Relaxed structures: Sr3AsBr3

One point defect at a time was put into Sr3AsBr3: As vacancy; Br-on-As antisite; Br interstitial. The perfect cell has 28 atoms. Its lattice was held, and the atoms relaxed.

A neutral As vacancy in Sr3AsBr3 (Pm-3m), 28-atom cell, relaxed in r2SCAN (VASP):
{"group": "Im-3m", "cell": {"a": 12.514}, "sites": [["As", "6b", 0, 0, 0.5], ["Br", "24h", 0, 0.2488, 0.2488], ["Sr", "12d", 0, 0.25, 0.5], ["Sr", "12e", 0, 0, 0.2558]]}

A neutral As vacancy in Sr3AsBr3 (Pm-3m), 28-atom cell, relaxed in PBEsol (GPAW):
{"group": "Im-3m", "cell": {"a": 12.371}, "sites": [["As", "6b", 0, 0, 0.5], ["Br", "24h", 0, 0.2488, 0.2488], ["Sr", "12d", 0, 0.25, 0.5], ["Sr", "12e", 0, 0, 0.2554]]}

A neutral Br-on-As antisite in Sr3AsBr3 (Pm-3m), 28-atom cell, spin-polarized, relaxed in r2SCAN (VASP):
{"group": "Im-3m", "cell": {"a": 12.514}, "sites": [["As", "6b", 0, 0, 0.5], ["Br", "2a", 0, 0, 0], ["Br", "24h", 0, 0.247, 0.247], ["Sr", "12d", 0, 0.25, 0.5], ["Sr", "12e", 0, 0, 0.2627]]}

A neutral Br-on-As antisite in Sr3AsBr3 (Pm-3m), 28-atom cell, spin-polarized, relaxed in PBEsol (GPAW):
{"group": "Im-3m", "cell": {"a": 12.371}, "sites": [["As", "6b", 0, 0, 0.5], ["Br", "2a", 0, 0, 0], ["Br", "24h", 0, 0.2473, 0.2473], ["Sr", "12d", 0, 0.25, 0.5], ["Sr", "12e", 0, 0, 0.2617]]}

A neutral Br interstitial in Sr3AsBr3 (Pm-3m), 28-atom cell, relaxed in r2SCAN (VASP):
{"group": "I4mm", "cell": {"a": 12.514, "c": 12.514}, "sites": [["As", "8c", 0.249, 0.249, 0.25], ["Br", "2a", 0, 0, 0.1169], ["Br", "2a", 0, 0, 0.383], ["Br", "2a", 0, 0, 0.75], ["Br", "4b", 0, 0.5, 0.25], ["Br", "8d", 0, 0.2729, 0.5024], ["Br", "8d", 0, 0.2729, 0.9976], ["Sr", "8c", 0.25, 0.25, 0.5], ["Sr", "8d", 0, 0.2309, 0.25], ["Sr", "8d", 0, 0.255, 0.75]]}

A neutral Br interstitial in Sr3AsBr3 (Pm-3m), 28-atom cell, relaxed in PBEsol (GPAW):
{"group": "I4mm", "cell": {"a": 12.371, "c": 12.371}, "sites": [["As", "8c", 0.2492, 0.2492, 0.25], ["Br", "2a", 0, 0, 0.1165], ["Br", "2a", 0, 0, 0.3834], ["Br", "2a", 0, 0, 0.7501], ["Br", "4b", 0, 0.5, 0.25], ["Br", "8d", 0, 0.2737, 0.5021], ["Br", "8d", 0, 0.2738, 0.9979], ["Sr", "8c", 0.25, 0.25, 0], ["Sr", "8d", 0, 0.2304, 0.25], ["Sr", "8d", 0, 0.2549, 0.75]]}
